Relaxed structures: YC2

In YC2, one C atom in 16 (next to 1 C) was replaced by B or N. All runs used one cell of 24 atoms, in which the atoms and the lattice relaxed.

YC2 (C2/m), relaxed in r2SCAN (our DFT code):
{"group": "C2/m", "cell": {"a": 5.168, "b": 5.081, "c": 6.132, "beta": 100.14}, "sites": [["C", "4i", 0.0925, 0.5, 0.0893], ["C", "4i", 0.2136, 0.5, 0.3085], ["Y", "4i", 0.2062, 0, 0.2997]]}

YC2 (C2/m), relaxed in SOGGA (VASP):
{"group": "C2/m", "cell": {"a": 5.079, "b": 5.01, "c": 6.101, "beta": 100.16}, "sites": [["C", "4i", 0.095, 0.5, 0.0908], ["C", "4i", 0.2117, 0.5, 0.3126], ["Y", "4i", 0.204, 0, 0.2984]]}

YC2 (C2/m), relaxed in r2SCAN+SOC (our DFT code):
{"group": "C2/m", "cell": {"a": 5.168, "b": 5.08, "c": 6.134, "beta": 100.16}, "sites": [["C", "4i", 0.0923, 0.5, 0.0894], ["C", "4i", 0.2135, 0.5, 0.3085], ["Y", "4i", 0.2061, 0, 0.2999]]}

YC2 (C2/m), relaxed in HSE12 (our DFT code):
{"group": "C2/m", "cell": {"a": 5.174, "b": 5.06, "c": 6.107, "beta": 99.8}, "sites": [["C", "4i", 0.0891, 0.5, 0.0894], ["C", "4i", 0.2165, 0.5, 0.3067], ["Y", "4i", 0.208, 0, 0.3017]]}

B substituting for C (next to 1 C) in YC2 (C2/m), 1 in 16, relaxed in r2SCAN (our DFT code):
24
Lattice="5.185 -5.1138 0.0164 -5.185 -5.1138 -0.0164 -4.0965 0 -6.0894" pbc="T T T"
C -6.316 -5.114 -5.577
C -3.741 -7.66 -5.548
C -1.058 -5.114 -5.465
C -3.741 -2.567 -5.548
C -5.938 -5.114 -4.252
Y -3.33 -5.114 -4.295
Y 1.807 -5.114 -4.326
C -3.344 -7.659 -4.231
Y -0.764 -7.686 -4.224
C -3.344 -2.568 -4.231
Y -0.764 -2.542 -4.224
C -0.749 -5.114 -4.144
C -0.752 -7.671 -1.877
Y -5.906 -5.114 -1.871
C -3.351 -5.114 -1.9
B 1.847 -5.114 -1.854
C -0.752 -2.556 -1.877
Y -3.343 -7.64 -1.844
Y -0.784 -5.114 -1.802
Y -3.343 -2.587 -1.844
C -3.005 -5.114 -0.558
C -0.392 -7.681 -0.548
C 2.297 -5.114 -0.482
C -0.392 -2.546 -0.548

B substituting for C (next to 1 C) in YC2 (C2/m), 1 in 16, relaxed in PBEsol (our DFT code):
24
Lattice="5.1104 -5.0549 -0.0005 -5.1104 -5.0549 0.0005 -4.0179 0 -6.0602" pbc="T T T"
C -3.665 -7.571 -5.508
C -6.2 -5.055 -5.531
C -3.665 -2.539 -5.508
C -1.025 -5.055 -5.442
Y -3.285 -5.055 -4.266
Y 1.783 -5.055 -4.337
C -3.297 -7.574 -4.185
Y -0.751 -7.598 -4.215
C -5.851 -5.055 -4.2
C -3.297 -2.535 -4.185
Y -0.751 -2.512 -4.215
C -0.74 -5.055 -4.116
C -0.722 -7.581 -1.886
C -3.283 -5.055 -1.903
B 1.84 -5.055 -1.886
C -0.722 -2.529 -1.886
Y -3.275 -7.551 -1.825
Y -5.796 -5.055 -1.847
Y -0.758 -5.055 -1.792
Y -3.275 -2.558 -1.825
C -0.386 -7.594 -0.553
C -2.968 -5.055 -0.554
C -0.386 -2.516 -0.553
C 2.261 -5.055 -0.506

B substituting for C (next to 1 C) in YC2 (C2/m), 1 in 16, relaxed in SOGGA (VASP):
24
Lattice="5.0879 -5.0368 -0.0018 -5.0879 -5.0368 0.0018 -3.9986 0 -6.0504" pbc="T T T"
C -3.641 -7.541 -5.497
C -6.165 -5.037 -5.522
C -3.641 -2.533 -5.497
C -1.015 -5.037 -5.434
Y -3.273 -5.037 -4.265
Y 1.774 -5.037 -4.338
Y -0.75 -7.57 -4.215
C -3.283 -7.547 -4.169
C -5.827 -5.037 -4.186
C -3.283 -2.526 -4.169
Y -0.75 -2.504 -4.215
C -0.738 -5.037 -4.103
C -0.717 -7.553 -1.889
C -3.266 -5.037 -1.907
B 1.835 -5.037 -1.895
C -0.717 -2.521 -1.889
Y -3.257 -7.524 -1.814
Y -5.767 -5.037 -1.84
Y -0.751 -5.037 -1.783
Y -3.257 -2.55 -1.814
C -0.39 -7.565 -0.551
C -2.96 -5.037 -0.554
C -0.39 -2.508 -0.551
C 2.246 -5.037 -0.508

B substituting for C (next to 1 C) in YC2 (C2/m), 1 in 16, relaxed in r2SCAN+SOC (our DFT code):
24
Lattice="5.1839 -5.1134 0.0159 -5.1839 -5.1134 -0.0159 -4.0951 0 -6.0898" pbc="T T T"
C -6.315 -5.113 -5.577
C -3.74 -7.659 -5.548
C -1.055 -5.113 -5.467
C -3.74 -2.568 -5.548
C -5.936 -5.113 -4.253
Y -3.328 -5.113 -4.295
Y 1.807 -5.113 -4.328
C -3.342 -7.66 -4.231
Y -0.763 -7.686 -4.224
C -3.342 -2.567 -4.231
Y -0.763 -2.54 -4.224
C -0.75 -5.113 -4.145
C -0.751 -7.67 -1.877
Y -5.905 -5.113 -1.871
C -3.351 -5.113 -1.9
B 1.847 -5.113 -1.855
C -0.751 -2.557 -1.877
Y -3.343 -7.639 -1.844
Y -0.784 -5.113 -1.802
Y -3.343 -2.587 -1.844
C -3.005 -5.113 -0.558
C -0.391 -7.68 -0.547
C 2.296 -5.113 -0.483
C -0.391 -2.546 -0.547

B substituting for C (next to 1 C) in YC2 (C2/m), 1 in 16, relaxed in HSE06 (our DFT code):
24
Lattice="5.184 -5.1002 0.0283 -5.184 -5.1002 -0.0283 -4.1097 0 -6.0877" pbc="T T T"
C -6.341 -5.1 -5.58
C -3.767 -7.644 -5.544
C -1.075 -5.1 -5.455
C -3.767 -2.556 -5.544
C -5.939 -5.1 -4.266
Y -3.331 -5.1 -4.291
Y 1.803 -5.1 -4.308
Y -0.768 -7.667 -4.205
C -3.343 -7.641 -4.238
C -3.343 -2.56 -4.238
Y -0.768 -2.533 -4.205
C -0.752 -5.1 -4.143
C -0.763 -7.651 -1.87
Y -3.354 -7.618 -1.859
Y -5.917 -5.1 -1.892
C -3.365 -5.1 -1.9
Y -3.354 -2.583 -1.859
C -0.763 -2.55 -1.87
Y -0.795 -5.1 -1.81
B 1.837 -5.1 -1.837
C -2.991 -5.1 -0.568
C -0.381 -7.663 -0.548
C 2.304 -5.1 -0.474
C -0.381 -2.537 -0.548

B substituting for C (next to 1 C) in YC2 (C2/m), 1 in 16, relaxed in HSE12 (our DFT code):
24
Lattice="5.1876 -5.0972 0.035 -5.1876 -5.0972 -0.035 -4.1204 0 -6.0831" pbc="T T T"
C -6.355 -5.097 -5.581
C -3.78 -7.64 -5.542
C -1.079 -5.097 -5.45
C -3.78 -2.554 -5.542
C -5.943 -5.097 -4.27
Y -3.333 -5.097 -4.294
Y 1.801 -5.097 -4.299
Y -0.772 -7.664 -4.198
C -3.345 -7.636 -4.24
C -3.345 -2.558 -4.24
Y -0.772 -2.53 -4.198
C -0.754 -5.097 -4.14
Y -3.364 -7.612 -1.86
C -0.771 -7.646 -1.866
Y -5.929 -5.097 -1.896
C -3.375 -5.097 -1.898
Y -3.364 -2.582 -1.86
C -0.771 -2.548 -1.866
Y -0.801 -5.097 -1.808
B 1.832 -5.097 -1.826
C -2.99 -5.097 -0.57
C -0.381 -7.659 -0.545
C 2.306 -5.097 -0.466
C -0.381 -2.535 -0.545

N substituting for C (next to 1 C) in YC2 (C2/m), 1 in 16, relaxed in r2SCAN (our DFT code):
24
Lattice="5.1155 -5.0768 -0.0153 -5.1155 -5.0768 0.0153 -4.0041 0 -5.9974" pbc="T T T"
C -3.611 -7.653 -5.455
C -1.074 -5.077 -5.519
C -3.611 -2.5 -5.455
C -6.144 -5.077 -5.448
Y -0.726 -7.623 -4.22
Y -3.297 -5.077 -4.219
C -0.696 -5.077 -4.199
Y 1.857 -5.077 -4.219
Y -0.726 -2.531 -4.22
C -3.259 -7.632 -4.122
C -5.811 -5.077 -4.105
C -3.259 -2.522 -4.122
C -0.748 -7.61 -1.862
N 1.843 -5.077 -1.885
C -0.748 -2.544 -1.862
Y -3.274 -7.602 -1.775
Y -5.84 -5.077 -1.765
C -3.303 -5.077 -1.847
Y -0.698 -5.077 -1.783
Y -3.274 -2.552 -1.775
C -0.383 -7.636 -0.53
C -2.92 -5.077 -0.523
C 2.034 -5.077 -0.529
C -0.383 -2.518 -0.53

N substituting for C (next to 1 C) in YC2 (C2/m), 1 in 16, relaxed in PBEsol (our DFT code):
24
Lattice="5.0636 -5.02 -0.0101 -5.0636 -5.02 0.0101 -3.9695 0 -5.9695" pbc="T T T"
C -1.061 -5.02 -5.484
C -3.571 -7.564 -5.425
C -6.086 -5.02 -5.419
C -3.571 -2.476 -5.425
Y -0.727 -7.536 -4.205
Y -3.27 -5.02 -4.201
C -0.698 -5.02 -4.159
Y 1.828 -5.02 -4.184
Y -0.727 -2.504 -4.205
C -3.236 -7.544 -4.091
C -5.759 -5.02 -4.078
C -3.236 -2.496 -4.091
C -0.736 -7.525 -1.869
C -3.268 -5.02 -1.857
N 1.825 -5.02 -1.881
C -0.736 -2.515 -1.869
Y -3.239 -7.52 -1.764
Y -5.777 -5.02 -1.754
Y -0.692 -5.02 -1.774
Y -3.239 -2.52 -1.764
C -0.387 -7.547 -0.535
C -2.901 -5.02 -0.53
C 2.019 -5.02 -0.533
C -0.387 -2.493 -0.535

N substituting for C (next to 1 C) in YC2 (C2/m), 1 in 16, relaxed in SOGGA (VASP):
24
Lattice="5.0426 -5.0019 -0.0129 -5.0426 -5.0019 0.0129 -3.9498 0 -5.9597" pbc="T T T"
C -1.049 -5.002 -5.475
C -3.549 -7.536 -5.415
C -6.054 -5.002 -5.407
C -3.549 -2.468 -5.415
Y -0.725 -7.508 -4.205
Y -3.257 -5.002 -4.199
Y 1.82 -5.002 -4.184
Y -0.725 -2.496 -4.205
C -3.224 -7.516 -4.077
C -5.735 -5.002 -4.062
C -0.695 -5.002 -4.145
C -3.224 -2.488 -4.077
C -0.729 -7.498 -1.874
C -3.251 -5.002 -1.86
N 1.82 -5.002 -1.885
C -0.729 -2.506 -1.874
Y -3.222 -7.494 -1.754
Y -0.685 -5.002 -1.768
Y -3.222 -2.51 -1.754
Y -5.749 -5.002 -1.743
C -0.391 -7.52 -0.535
C -2.894 -5.002 -0.529
C 2.008 -5.002 -0.536
C -0.391 -2.484 -0.535

N substituting for C (next to 1 C) in YC2 (C2/m), 1 in 16, relaxed in r2SCAN+SOC (our DFT code):
24
Lattice="5.1165 -5.0777 -0.0156 -5.1165 -5.0777 0.0156 -4.0047 0 -5.9965" pbc="T T T"
C -3.612 -7.656 -5.453
C -1.076 -5.078 -5.519
C -3.612 -2.499 -5.453
C -6.144 -5.078 -5.447
Y -0.727 -7.624 -4.219
Y -3.298 -5.078 -4.219
C -0.697 -5.078 -4.199
Y 1.857 -5.078 -4.218
Y -0.727 -2.532 -4.219
C -3.26 -7.633 -4.121
C -5.812 -5.078 -4.104
C -3.26 -2.522 -4.121
C -0.747 -7.611 -1.862
N 1.843 -5.078 -1.885
C -0.747 -2.545 -1.862
Y -3.274 -7.604 -1.774
Y -5.839 -5.078 -1.765
C -3.303 -5.078 -1.846
Y -0.697 -5.078 -1.783
Y -3.274 -2.551 -1.774
C -0.383 -7.638 -0.53
C -2.919 -5.078 -0.523
C 2.032 -5.078 -0.529
C -0.383 -2.517 -0.53

N substituting for C (next to 1 C) in YC2 (C2/m), 1 in 16, relaxed in HSE06 (our DFT code):
24
Lattice="5.1193 -5.0614 -0.0021 -5.1193 -5.0614 0.0021 -4.0226 0 -6.0019" pbc="T T T"
C -3.642 -7.618 -5.457
C -6.189 -5.061 -5.455
C -1.106 -5.061 -5.51
C -3.642 -2.505 -5.457
Y -0.732 -7.6 -4.204
Y -3.305 -5.061 -4.205
C -0.694 -5.061 -4.201
Y 1.849 -5.061 -4.196
Y -0.732 -2.523 -4.204
C -3.262 -7.607 -4.134
C -5.819 -5.061 -4.124
C -3.262 -2.515 -4.134
C -0.764 -7.587 -1.855
N 1.817 -5.061 -1.865
C -0.764 -2.536 -1.855
Y -3.288 -7.575 -1.797
Y -5.844 -5.061 -1.792
C -3.321 -5.061 -1.849
Y -0.72 -5.061 -1.799
Y -3.288 -2.547 -1.797
C -0.367 -7.603 -0.534
C -2.916 -5.061 -0.531
C 2.086 -5.061 -0.535
C -0.367 -2.52 -0.534

N substituting for C (next to 1 C) in YC2 (C2/m), 1 in 16, relaxed in HSE12 (our DFT code):
24
Lattice="5.1221 -5.0554 0.0021 -5.1221 -5.0554 -0.0021 -4.0298 0 -6.0014" pbc="T T T"
C -3.653 -7.604 -5.457
C -6.203 -5.055 -5.456
C -1.12 -5.055 -5.506
C -3.653 -2.507 -5.457
Y -0.733 -7.591 -4.201
Y -3.309 -5.055 -4.201
C -0.693 -5.055 -4.202
Y 1.849 -5.055 -4.194
Y -0.733 -2.52 -4.201
C -3.263 -7.598 -4.137
C -5.822 -5.055 -4.129
C -3.263 -2.513 -4.137
C -0.771 -7.577 -1.85
N 1.806 -5.055 -1.857
C -0.771 -2.534 -1.85
Y -3.293 -7.566 -1.8
Y -5.846 -5.055 -1.8
C -3.328 -5.055 -1.846
Y -0.728 -5.055 -1.801
Y -3.293 -2.544 -1.8
C -0.364 -7.592 -0.532
C -2.914 -5.055 -0.531
C 2.104 -5.055 -0.538
C -0.364 -2.519 -0.532
